Relaxed structures: LaY2

Films of LaY2 with (11-20) faces were cut to different thicknesses. Each has the bulk's composition, and bare surfaces. The in-plane lattice was held at the bulk's, and all atoms relaxed.

The (11-20) surface of LaY2 (P-6m2), 3.6 Å film, relaxed in PBEsol (GPAW):
12
Lattice="17.2192 0 0 0 6.2526 0 0 0 14.8063" pbc="T T F"
La 5.759 3.36 6.446
La 11.461 3.36 6.446
Y 8.61 0.786 6.538
Y 0 3.331 6.534
Y 2.827 0.834 6.572
Y 14.392 0.834 6.572
Y 2.827 3.961 8.234
Y 14.392 3.961 8.234
Y 0 0.205 8.272
Y 8.61 3.912 8.269
La 5.759 0.233 8.36
La 11.461 0.233 8.36

The (11-20) surface of LaY2 (P-6m2), 5.4 Å film, relaxed in PBEsol (GPAW):
18
Lattice="17.2192 0 0 0 6.2526 0 0 0 16.6126" pbc="T T F"
La 5.769 3.333 6.458
La 11.45 3.333 6.458
Y 8.61 0.843 6.605
Y 2.853 0.89 6.601
Y 14.366 0.89 6.601
Y 0 3.301 6.616
Y 0 0.124 8.306
Y 2.852 4.094 8.306
Y 8.61 4.133 8.306
Y 14.367 4.094 8.306
La 5.722 6.198 8.306
La 11.498 6.198 8.306
Y 8.61 0.843 10.008
Y 2.853 0.89 10.011
Y 14.366 0.89 10.011
Y 0 3.301 9.996
La 5.769 3.333 10.155
La 11.45 3.333 10.155

The (11-20) surface of LaY2 (P-6m2), 7.2 Å film, relaxed in PBEsol (GPAW):
24
Lattice="17.2192 0 0 0 6.2526 0 0 0 18.4189" pbc="T T F"
La 5.722 3.426 6.428
La 11.497 3.426 6.428
Y 2.833 0.85 6.574
Y 8.61 0.821 6.573
Y 14.386 0.85 6.574
Y 0 3.268 6.574
La 5.713 0.019 8.435
La 11.507 0.019 8.435
Y 0 0.073 8.386
Y 2.785 4.079 8.383
Y 8.61 4.101 8.383
Y 14.434 4.079 8.383
Y 2.785 0.953 10.036
Y 8.61 0.974 10.036
Y 14.434 0.953 10.036
La 5.713 3.145 9.984
La 11.507 3.145 9.984
Y 0 3.199 10.033
Y 0 0.141 11.844
Y 8.61 3.947 11.846
Y 2.833 3.976 11.845
Y 14.386 3.976 11.845
La 5.722 0.3 11.991
La 11.497 0.3 11.991
